Trigonal W3Nb3Co7 from first principles

W3Nb3Co7 was derived from W3Mo3Co7 (R3m; itself made from Mo6Co7 by substitution) by replacing Mo by Nb.

Method
We optimised the atoms and lattice with plane-wave PBEsol in VASP, keeping the symmetry. We then ran LAK (VASP) on the result. For comparison we relaxed it with the machine-learned potential PET-OMat-S.

Computing times, on virtual CPUs of a shared server
Method | k-points | One run
PBEsol (VASP) | 7×7×7 | 85 s on 12 CPUs
LAK (VASP) | 7×7×7 | 10 min on 4 CPUs
PET-OMat-S | n/a | under 1 s on 1 CPU
One run is the wall time to compute the 13-atom cell from scratch, at fixed geometry with those k-points, plus any analysis of its bands, orbitals and charges, which differs between methods.

The density of states is a broadened average over interpolated bands, and can be 20% or more from the value at the Fermi level itself. The properties listed below are for a state with no moment on Co.

Structure
The crystal is trigonal, R3m (No. 160, hexagonal axes), with a = 4.742 Å, c = 25.546 Å. Its sites are Co 9b (0.3342, 0.1671, 0.2575), 9b (0.3338, 0.1669, 0.0756), 3a (0, 0, 0.9998); Nb 3a (0, 0, 0.8347), 3a (0, 0, 0.1653), 3a (0, 0, 0.3463); W 3a (0, 0, 0.6536), 3a (0, 0, 0.4508), 3a (0, 0, 0.5500).

Stability
At 0 K, PET-OMat-S finds no imaginary vibration in a supercell of 52 atoms.

Properties
Property | Method and value
Formation energy (eV/atom) | PBEsol gives −0.154, PET-OMat-S gives −0.102
Volume per atom (Å³) | PBEsol gives 12.76, PET-OMat-S gives 13.25
Bulk modulus (GPa) | PET-OMat-S gives 225
Density of states within 0.4 eV of E_F (states/eV per atom) | PBEsol gives 1.19, LAK gives 1.07

It has no band gap in PBEsol, and the states at the Fermi level are mainly Co d.